Relaxed structures: AlTaO4

The Al and Ta atoms of AlTaO4 were arranged in different patterns on the sites that they share. All patterns used one cell of 24 atoms with 8 of these sites, and the atoms and the lattice relaxed.

AlTaO4 (P-1), P-1 order with 71% unlike pairs, relaxed in PBE (VASP):
{"group": "P-1", "cell": {"a": 6.401, "b": 7.491, "c": 7.566, "alpha": 119.62, "beta": 95.71, "gamma": 106.86}, "sites": [["Al", "2i", 0.2109, 0.4007, 0.1915], ["Al", "2i", 0.4054, 0.2557, 0.8032], ["O", "2i", 0.1051, 0.7093, 0.8653], ["O", "2i", 0.1313, 0.2219, 0.8756], ["O", "2i", 0.2665, 0.0778, 0.518], ["O", "2i", 0.2669, 0.5571, 0.4855], ["O", "2i", 0.2766, 0.1709, 0.1995], ["O", "2i", 0.2809, 0.6693, 0.2026], ["O", "2i", 0.4699, 0.5414, 0.8513], ["O", "2i", 0.4725, 0.0416, 0.8421], ["Ta", "2i", 0.1949, 0.9094, 0.2276], ["Ta", "2i", 0.3729, 0.7272, 0.7716]]}

AlTaO4 (C2/m), P-1 order with 65% unlike pairs, relaxed in PBE (VASP):
{"group": "C2/m", "cell": {"a": 10.685, "b": 8.517, "c": 7.882, "beta": 120.97}, "sites": [["Al", "4i", 0.1411, 0, 0.2936], ["Al", "4i", 0.1808, 0.5, 0.2119], ["O", "4h", 0, 0.3008, 0.5], ["O", "4i", 0.0051, 0.5, 0.8294], ["O", "4i", 0.2126, 0, 0.541], ["O", "4i", 0.2237, 0.5, 0.7781], ["O", "8j", 0.024, 0.1669, 0.2005], ["O", "8j", 0.2259, 0.3334, 0.1115], ["Ta", "8j", 0.1027, 0.3052, 0.7857]]}

AlTaO4 (P-1), P-1 order with 53% unlike pairs, relaxed in PBE (VASP):
{"group": "P-1", "cell": {"a": 6.51, "b": 7.466, "c": 7.565, "alpha": 60.59, "beta": 66.66, "gamma": 73.31}, "sites": [["Al", "2i", 0.1732, 0.5531, 0.8151], ["Al", "2i", 0.3891, 0.3138, 0.1841], ["O", "2i", 0.1112, 0.9164, 0.1356], ["O", "2i", 0.1309, 0.4054, 0.1101], ["O", "2i", 0.2532, 0.6723, 0.5179], ["O", "2i", 0.2718, 0.1917, 0.4753], ["O", "2i", 0.2854, 0.2869, 0.7876], ["O", "2i", 0.2879, 0.7735, 0.7932], ["O", "2i", 0.4468, 0.5658, 0.1425], ["O", "2i", 0.4737, 0.0547, 0.1578], ["Ta", "2i", 0.2153, 0.0533, 0.7624], ["Ta", "2i", 0.3845, 0.7801, 0.2329]]}
